Crystal record: ScZrTaO6 (P-31c)

ScZrTaO6 was modelled from LaTiTaO6 (P-31c) by replacing La by Sc, then replacing Ti by Zr.

Method
We optimised the atoms and lattice with plane-wave r2SCAN in VASP, keeping the symmetry. We then ran the hybrid HSE06 (VASP) on the result. For comparison we relaxed it with PBEsol (VASP).

Computing times, on virtual CPUs of a shared Intel Xeon server
Method | k-points | One run
r2SCAN (VASP) | 5×5×3 | 3.9 min on 2 CPUs
PBEsol (VASP) | 5×5×3 | 3.8 min on 1 CPU
TPSS (VASP) | 5×5×3 | 3 min on 4 CPUs
HLE17 (VASP) | 5×5×3 | 11 min on 1 CPU
DD-r2SCANH (VASP) | 3×3×2 | 11 min on 16 CPUs
HSE06 (VASP) | 3×3×2 | 14 min on 16 CPUs
One run is the wall time to compute the 18-atom cell from scratch, at fixed geometry with those k-points, plus any analysis of its bands, orbitals and charges, which differs between methods. One run of DD-r2SCANH (VASP) leaves out the run for its permittivity. Semilocal runs correct the energies, forces and stresses of HSE06 (VASP) for a coarse k-mesh, and a single run's time leaves them out.

A static permittivity above about 25 can be sensitive to the pseudopotential for Ta. Programs then differ by 10 to 40%, and two that agree can share an error. The HSE06 k-mesh is coarse, which can put its gap about 0.05 eV off.

Structure
The crystal is trigonal (P-31c). Its primitive cell in POSCAR format:
ScZrTaO6
1.0
5.3023 0 0
-2.6512 4.5919 0
0 0 9.0278
O Zr Sc Ta
12 2 2 2
Direct
0.9846 0.334 0.1318
0.0154 0.666 0.8682
0.666 0.6506 0.1318
0.334 0.3494 0.8682
0.3494 0.0154 0.1318
0.6506 0.9846 0.8682
0.666 0.0154 0.3682
0.334 0.9846 0.6318
0.3494 0.334 0.3682
0.6506 0.666 0.6318
0.9846 0.6506 0.3682
0.0154 0.3494 0.6318
0.3333 0.6667 0.25
0.6667 0.3333 0.75
0 0 0
0 0 0.5
0.6667 0.3333 0.25
0.3333 0.6667 0.75

Properties
Property | r2SCAN | HSE06 | PBEsol
Band gap (eV) | 3.88 | 4.98 | 3.34
Formation energy (eV/atom) | −3.483 | n/a | −3.260
Volume per atom (Å³) | 12.21 | n/a | 12.06
Mean static permittivity | n/a | n/a | 36.1
Bulk modulus (GPa) | 179 | n/a | 176
Harmonic-mean electron mass (m_e) | 1.355 | 1.277 | 1.277

In r2SCAN the gap is indirect; the valence edge is mainly O p; the conduction edge is mainly Ta d, Sc d and Zr d.

Stability
At 0 K, PBEsol finds no imaginary vibration at the zone centre.